Relaxed structures: Al2B6N5P3

The amount of Se in Al2B6N5P3 was varied, by putting it in place of one P atom (site 1 of 3) in cells of 64 and 32 atoms. In each cell the atoms and the lattice relaxed.

Al2B6N5P3 (P3m1), relaxed in HSE12:
{"group": "P3m1", "cell": {"a": 2.936, "c": 19.654}, "sites": [["Al", "1a", 0, 0, 0.7656], ["Al", "1c", "2/3", "1/3", 0.6355], ["B", "1a", 0, 0, 0.0187], ["B", "1a", 0, 0, 0.2292], ["B", "1a", 0, 0, 0.4745], ["B", "1c", "2/3", "1/3", 0.1225], ["B", "1c", "2/3", "1/3", 0.3687], ["B", "1c", "2/3", "1/3", 0.8787], ["N", "1a", 0, 0, 0.1486], ["N", "1a", 0, 0, 0.3938], ["N", "1a", 0, 0, 0.6702], ["N", "1c", "2/3", "1/3", 0.0436], ["N", "1c", "2/3", "1/3", 0.7989], ["P", "1a", 0, 0, 0.9186], ["P", "1c", "2/3", "1/3", 0.2686], ["P", "1c", "2/3", "1/3", 0.5144]]}

Se substituting for P (site 1 of 3) in Al2B6N5P3 (P3m1), 8.33% Se, spin-polarized, relaxed in r2SCAN:
{"group": "P3m1", "cell": {"a": 5.915, "c": 19.779}, "sites": [["Al", "1a", 0, 0, 0.6363], ["Al", "1c", "2/3", "1/3", 0.7651], ["Al", "3d", 0.0002, 0.5001, 0.6356], ["Al", "3d", 0.1667, 0.3334, 0.7652], ["B", "1a", 0, 0, 0.1211], ["B", "1a", 0, 0, 0.3761], ["B", "1a", 0, 0, 0.8785], ["B", "1c", "2/3", "1/3", 0.0169], ["B", "1c", "2/3", "1/3", 0.2281], ["B", "1c", "2/3", "1/3", 0.4756], ["B", "3d", 0.1665, 0.333, 0.4764], ["B", "3d", 0.1671, 0.3342, 0.017], ["B", "3d", 0.1738, 0.3477, 0.227], ["B", "3d", 0.5, 0, 0.8785], ["B", "3d", 0.5001, 0.0002, 0.1208], ["B", "3d", 0.5029, 0.0058, 0.3691], ["N", "1a", 0, 0, 0.0435], ["N", "1a", 0, 0, 0.7992], ["N", "1c", "2/3", "1/3", 0.1479], ["N", "1c", "2/3", "1/3", 0.3936], ["N", "1c", "2/3", "1/3", 0.6707], ["N", "3d", 0.0004, 0.5002, 0.0431], ["N", "3d", 0.1641, 0.3281, 0.3947], ["N", "3d", 0.1667, 0.3335, 0.6708], ["N", "3d", 0.1679, 0.3359, 0.1482], ["N", "3d", 0.5, 0, 0.7991], ["P", "1a", 0, 0, 0.5164], ["P", "1c", "2/3", "1/3", 0.918], ["P", "3d", 0.1667, 0.3333, 0.918], ["P", "3d", 0.5002, 0.0004, 0.5153], ["P", "3d", 0.5011, 0.0022, 0.2689], ["Se", "1a", 0, 0, 0.2696]]}

Se substituting for P (site 1 of 3) in Al2B6N5P3 (P3m1), 8.33% Se, spin-polarized, relaxed in PBEsol:
{"group": "P3m1", "cell": {"a": 5.885, "c": 19.795}, "sites": [["Al", "1a", 0, 0, 0.6355], ["Al", "1c", "2/3", "1/3", 0.7651], ["Al", "3d", 0.1667, 0.3334, 0.7651], ["Al", "3d", 0.5, 0, 0.6349], ["B", "1a", 0, 0, 0.1213], ["B", "1a", 0, 0, 0.3765], ["B", "1a", 0, 0, 0.8787], ["B", "1c", "2/3", "1/3", 0.0172], ["B", "1c", "2/3", "1/3", 0.2276], ["B", "1c", "2/3", "1/3", 0.4745], ["B", "3d", 0, 0.5, 0.8787], ["B", "3d", 0.1667, 0.3334, 0.4754], ["B", "3d", 0.1668, 0.3336, 0.0174], ["B", "3d", 0.1732, 0.3463, 0.2266], ["B", "3d", 0.5009, 0.0019, 0.1209], ["B", "3d", 0.5024, 0.0048, 0.3693], ["N", "1a", 0, 0, 0.0437], ["N", "1a", 0, 0, 0.8001], ["N", "1c", "2/3", "1/3", 0.1478], ["N", "1c", "2/3", "1/3", 0.3932], ["N", "1c", "2/3", "1/3", 0.6708], ["N", "3d", 0.1646, 0.3293, 0.3942], ["N", "3d", 0.1668, 0.3335, 0.6709], ["N", "3d", 0.1671, 0.3341, 0.1481], ["N", "3d", 0.5, 0, 0.8001], ["N", "3d", 0.5001, 0.0001, 0.0433], ["P", "1a", 0, 0, 0.5157], ["P", "1c", "2/3", "1/3", 0.9186], ["P", "3d", 0.1666, 0.3333, 0.9187], ["P", "3d", 0.5003, 0.0006, 0.5149], ["P", "3d", 0.5011, 0.0022, 0.2692], ["Se", "1a", 0, 0, 0.2706]]}
